Tl2Ge2Br3I3 (Cm)

This crystal was modelled from Cs2Ge2Br3I3 (Cm; itself made from CsGeBr3 by substitution) by replacing Cs by Tl.

How was it computed?
PBEsol: plane-wave DFT (GPAW), gave the structure
G0W0@PBEsol: many-body GW (VASP), at the PBEsol geometry

Computing times, on virtual CPUs of a shared server
Method | k-points | One run
PBEsol (GPAW) | 5×5×3 | 3.9 min on 2 CPUs
LAK (VASP) | 5×5×3 | not given
HSE06@PBE (GPAW) | 3×3×1 | 1.7 min on 2 CPUs
G0W0@PBEsol (VASP) | 2×2×1 | not given
One run is the wall time to compute the 10-atom cell from scratch, at fixed geometry with those k-points, plus any analysis of its bands, orbitals and charges, which differs between methods.

An atom moved by 1.0 Å as the cell relaxed, so its bonds may not be those that it was built with. A machine-learned potential finds that this structure, once disturbed, distorts and gains at least 16 meV per atom. The G0W0@PBEsol gap is rough, as its k-mesh is coarse. Spin-orbit coupling is left out of the properties listed below, though the crystal holds I and Tl. The formation energy's elemental references include the Br2 molecule and the I2 molecule.

Where are the atoms?
{"space_group": "Cm (No. 8)", "abc_angstrom": [8.173, 7.985, 11.465], "angles": [90, 95.25, 90], "sites": [["Ge", "2a", 0.5158, 0, 0.761], ["Ge", "2a", 0.4869, 0, 0.2364], ["Br", "2a", 0.5455, 0, 0.9832], ["Br", "4b", 0.2739, 0.2356, 0.2133], ["I", "4b", 0.2656, 0.2477, 0.7431], ["I", "2a", 0.5211, 0, 0.4797], ["Tl", "2a", 0.9411, 0, 0.0499], ["Tl", "2a", 0.9466, 0, 0.559]]}

What is known of its stability?
At 0 K, the machine-learned potential PET-OMat-S finds a vibration that is very soft or unstable.

What does the calculation predict?
Method | Band gap (eV) | Formation energy (eV/atom) | Volume per atom (Å³) | Harmonic-mean hole mass (m_e)
PBEsol | 0.54 | −0.672 | 37.26 | 0.07
G0W0@PBEsol | 0.86 | n/a | n/a | n/a

In PBEsol the gap is direct; the valence edge is mainly I p and Ge s; the conduction edge is mainly Ge p. The machine-learned potential PET-OMat-S disagrees on the volume per atom, giving 44.06 Å³.